Trigonal Sn3Be3Se4Te2 from first principles

Sn3Be3Se4Te2 was derived from Cd3Zn3Se4Te2 (P3m1; itself made from ZnSe by substitution) by replacing Zn by Be, then replacing Cd by Sn.

We optimised the atoms and lattice with plane-wave r2SCAN in our DFT code, keeping the symmetry. For comparison we relaxed it with the hybrid HSE06 (VASP) and PBEsol (our DFT code).

Computing times, on virtual CPUs of a shared AMD EPYC server
Method | k-points | One run
r2SCAN (our DFT code) | 7×7×1 | 46 s on 1 CPU
PBEsol (our DFT code) | 7×7×1 | 32 s on 1 CPU
r2SCAN+SOC (our DFT code) | 7×7×1 | 72 s on 2 CPUs
r2SCANh (our DFT code) | 4×4×1 | 75 s on 2 CPUs
HSE06 (VASP) | 4×4×1 | not given
One run is the wall time to compute the 12-atom cell from scratch, at fixed geometry with those k-points, plus any analysis of its bands, orbitals and charges, which differs between methods. Semilocal runs correct the energies, forces and stresses of r2SCANh (our DFT code) and HSE06 (VASP) for a coarse k-mesh, and a single run's time leaves them out.

The cell's proportions changed by 32% as it relaxed. A machine-learned potential finds that this structure, once disturbed, distorts and gains at least 40 meV per atom. Spin-orbit coupling is left out of the properties listed below, though the crystal holds Te. The HSE06 k-mesh is coarse, which can put its gap about 0.1 eV off. A review of the runs doubts the highest phonon at Γ from PBEsol (our DFT code), as the smearing may have much effect on the result.

The crystal is trigonal (P3m1). Its primitive cell in extended XYZ format, in Å:
12
Lattice="3.8607 0 0 -1.9304 3.3435 0 0 0 26.8951" pbc="T T T"
Be 0 0 26.888
Be 1.93 1.114 8.513
Be 0 2.229 18.227
Se 0 2.229 0.378
Se 1.93 1.114 6.081
Se 1.93 1.114 18.559
Se 0 0 24.287
Sn 0 2.229 4.511
Sn 0 0 13.445
Sn 1.93 1.114 22.724
Te 0 0 9.238
Te 0 2.229 15.241

Property | Method and value
Band gap (eV) | r2SCAN gives 0.08, HSE06 gives 0.35, PBEsol gives 0.00
Formation energy (eV/atom) | r2SCAN gives −0.379, HSE06 gives −0.377, PBEsol gives −0.297
Volume per atom (Å³) | r2SCAN gives 28.93, HSE06 gives 28.78, PBEsol gives 26.78
Harmonic-mean electron mass (m_e) | HSE06 gives 0.526
Harmonic-mean hole mass (m_e) | HSE06 gives 0.37
Highest TO phonon at Γ (cm⁻¹) | r2SCAN gives 544, PBEsol gives 468

At 0 K, r2SCAN finds a vibration that is very soft or unstable.